Crystal record: Nb3Hf2Ta3C8 (P2/m)

This crystal was built from Cr3Hf2Ta3C8 (P2/m; itself made from TaC by substitution) by replacing Cr by Nb.

How was it computed?
The DFT code relaxed the cell in PBEsol, with the DFT code's soft PAW datasets, plane waves to 420 eV, Gaussian smearing of 0.1 eV. That geometry also served for the hybrid HSE06. A copy was also relaxed with the machine-learned potential MACE-MPA-0.

Computing times, on virtual CPUs of a shared AMD EPYC server
Method | k-points | One run
PBEsol | 6×10×3 | 69 s on 1 CPU
r2SCAN | 6×10×3 | 73 s on 1 CPU
HSE06 | 6×10×3 | 2.4 min on 8 CPUs
HSE12s | 6×10×3 | 54 s on 8 CPUs
MACE-MPA-0 | n/a | under 1 s on 1 CPU
One run is the wall time to compute the 16-atom cell from scratch, at fixed geometry with those k-points, plus any analysis of its bands, orbitals and charges, which differs between methods.

The formation energy's elemental references include diamond-cubic C. HSE06 tends to make a metal's bands too wide and its moments too large, so a GGA is often nearer to measurement. The density of states is a broadened average over interpolated bands, and can be 20% or more from the value at the Fermi level itself.

Where are the atoms?
The crystal is monoclinic (P2/m). Its primitive cell in POSCAR format:
Nb3Hf2Ta3C8
1.0
-0.9795 0 -5.3989
0 3.1679 0
10.5135 0 -0.0297
C Nb Hf Ta
8 3 2 3
Direct
0.8769 0 0.123
0.1231 0 0.877
0.3791 0 0.6234
0.6209 0 0.3766
0.3723 0.5 0.124
0.6277 0.5 0.876
0.8707 0.5 0.6253
0.1293 0.5 0.3747
0 0 0.5
0 0.5 0
0.5 0.5 0.5
0.7502 0.5 0.2504
0.2498 0.5 0.7496
0.2498 0 0.2499
0.5 0 0
0.7502 0 0.7501

What is known of its stability?
At 0 K, PBEsol finds no imaginary vibration at the zone centre.

What does the calculation predict?
Method | Formation energy (eV/atom) | Volume per atom (Å³) | Bulk modulus (GPa) | Density of states within 0.4 eV of E_F (states/eV per atom)
PBEsol | −0.763 | 11.24 | n/a | 0.31
HSE06 | n/a | n/a | n/a | 0.26
MACE-MPA-0 | −0.733 | 11.57 | 336 | n/a

It has no band gap in PBEsol, and the states at the Fermi level are mainly Nb d, C p and Ta d. It has none in HSE06 or HSE12s either.